Orthorhombic Zr2NbSiO8 from first principles

This crystal was modelled from Zr2TiSiO8 (Cmmm; itself made from TiO2 by substitution) by replacing Ti by Nb.

We optimised the atoms and lattice with plane-wave PBE, keeping the symmetry. For comparison we relaxed it with the machine-learned potential MACE-MPA-0.

Computing times, on virtual CPUs of a shared Intel Xeon (Granite Rapids) server
Method | k-points | One run
PBE | 7×7×6 | 77 s on 1 CPU
r2SCAN | 7×7×6 | 64 s on 1 CPU
MACE-MPA-0 | n/a | under 1 s on 1 CPU
One run is the wall time to compute the 12-atom cell from scratch, at fixed geometry with those k-points, plus any analysis of its bands, orbitals and charges, which differs between methods.

The density of states is a broadened average over interpolated bands, and can be 20% or more from the value at the Fermi level itself. The orbitals' densities at the program's own Fermi level add up to more than the PBE density of states. Two such values in three are over 10% too low, and some by half.

The crystal is orthorhombic (Cmmm). Its primitive cell in fractional coordinates:
a, b, c = 4.7, 4.7, 6.242 Å; α, β, γ = 90°, 90°, 89.81°
O 0.3196 0.6804 0.2212
O 0.7836 0.7836 0
O 0.2164 0.2164 0
O 0.6804 0.3196 0.2212
O 0.3196 0.6804 0.7788
O 0.7968 0.7968 0.5
O 0.2032 0.2032 0.5
O 0.6804 0.3196 0.7788
Si 0.5 0.5 0
Nb 0.5 0.5 0.5
Zr 0 0 0.2414
Zr 0 0 0.7586

Property | Method and value
Formation energy (eV/atom) | PBE gives −2.855, MACE-MPA-0 gives −2.992
Volume per atom (Å³) | PBE gives 11.49, MACE-MPA-0 gives 11.58
Bulk modulus (GPa) | MACE-MPA-0 gives 200
Density of states within 0.4 eV of E_F (states/eV per atom) | PBE gives 0.21

It has no band gap in PBE, and the states at the Fermi level are mainly Nb d.

At 0 K, MACE-MPA-0 finds it unstable, with imaginary vibration at the zone centre (down to 83i cm⁻¹).